Relaxed structures: LaHg2

In LaHg2, every La atom was replaced by Ca or Y. Each began in the structure of LaHg2, and the atoms and the lattice relaxed within its symmetry.

LaHg2 (P6/mmm), relaxed in r2SCAN (VASP):
{"group": "P6/mmm", "cell": {"a": 5.015, "c": 3.68}, "sites": [["Hg", "2d", "1/3", "2/3", 0.5], ["La", "1a", 0, 0, 0]]}

LaHg2 (P6/mmm), relaxed in LDA (GPAW):
{"group": "P6/mmm", "cell": {"a": 4.953, "c": 3.458}, "sites": [["Hg", "2d", "1/3", "2/3", 0.5], ["La", "1a", 0, 0, 0]]}

LaHg2 (P6/mmm), relaxed in MS2 (VASP):
{"group": "P6/mmm", "cell": {"a": 4.99, "c": 3.568}, "sites": [["Hg", "2d", "1/3", "2/3", 0.5], ["La", "1a", 0, 0, 0]]}

CaHg2 (P6/mmm), relaxed in r2SCAN (VASP):
{"group": "P6/mmm", "cell": {"a": 4.943, "c": 3.623}, "sites": [["Ca", "1a", 0, 0, 0], ["Hg", "2d", "1/3", "2/3", 0.5]]}

CaHg2 (P6/mmm), relaxed in PBEsol (VASP):
{"group": "P6/mmm", "cell": {"a": 4.903, "c": 3.551}, "sites": [["Ca", "1a", 0, 0, 0], ["Hg", "2d", "1/3", "2/3", 0.5]]}

CaHg2 (P6/mmm), relaxed in LDA (GPAW):
{"group": "P6/mmm", "cell": {"a": 4.846, "c": 3.443}, "sites": [["Ca", "1a", 0, 0, 0], ["Hg", "2d", "1/3", "2/3", 0.5]]}

CaHg2 (P6/mmm), relaxed in MS2 (VASP):
{"group": "P6/mmm", "cell": {"a": 4.905, "c": 3.603}, "sites": [["Ca", "1a", 0, 0, 0], ["Hg", "2d", "1/3", "2/3", 0.5]]}

YHg2 (P6/mmm), unstable to distortion according to a learned potential, relaxed in r2SCAN (VASP):
{"group": "P6/mmm", "cell": {"a": 4.87, "c": 3.507}, "sites": [["Hg", "2d", "1/3", "2/3", 0.5], ["Y", "1a", 0, 0, 0]]}

YHg2 (P6/mmm), unstable to distortion according to a learned potential, relaxed in PBEsol (VASP):
{"group": "P6/mmm", "cell": {"a": 4.848, "c": 3.405}, "sites": [["Hg", "2d", "1/3", "2/3", 0.5], ["Y", "1a", 0, 0, 0]]}

YHg2 (P6/mmm), unstable to distortion according to a learned potential, relaxed in LDA (GPAW):
{"group": "P6/mmm", "cell": {"a": 4.797, "c": 3.349}, "sites": [["Hg", "2d", "1/3", "2/3", 0.5], ["Y", "1a", 0, 0, 0]]}

YHg2 (P6/mmm), unstable to distortion according to a learned potential, relaxed in MS2 (VASP):
{"group": "P6/mmm", "cell": {"a": 4.835, "c": 3.472}, "sites": [["Hg", "2d", "1/3", "2/3", 0.5], ["Y", "1a", 0, 0, 0]]}

YHg2 (P6/mmm), held on the lattice of LaHg2, relaxed in r2SCAN (VASP):
{"group": "P6/mmm", "cell": {"a": 5.015, "c": 3.68}, "sites": [["Hg", "2d", "1/3", "2/3", 0.5], ["Y", "1a", 0, 0, 0]]}

YHg2 (P6/mmm), held on the lattice of LaHg2, relaxed in PBEsol (VASP):
{"group": "P6/mmm", "cell": {"a": 4.999, "c": 3.508}, "sites": [["Hg", "2d", "1/3", "2/3", 0.5], ["Y", "1a", 0, 0, 0]]}

YHg2 (P6/mmm), held on the lattice of LaHg2, relaxed in LDA (GPAW):
{"group": "P6/mmm", "cell": {"a": 4.953, "c": 3.458}, "sites": [["Hg", "2d", "1/3", "2/3", 0.5], ["Y", "1a", 0, 0, 0]]}

YHg2 (P6/mmm), held on the lattice of LaHg2, relaxed in MS2 (VASP):
{"group": "P6/mmm", "cell": {"a": 4.99, "c": 3.566}, "sites": [["Hg", "2d", "1/3", "2/3", 0.5], ["Y", "1a", 0, 0, 0]]}
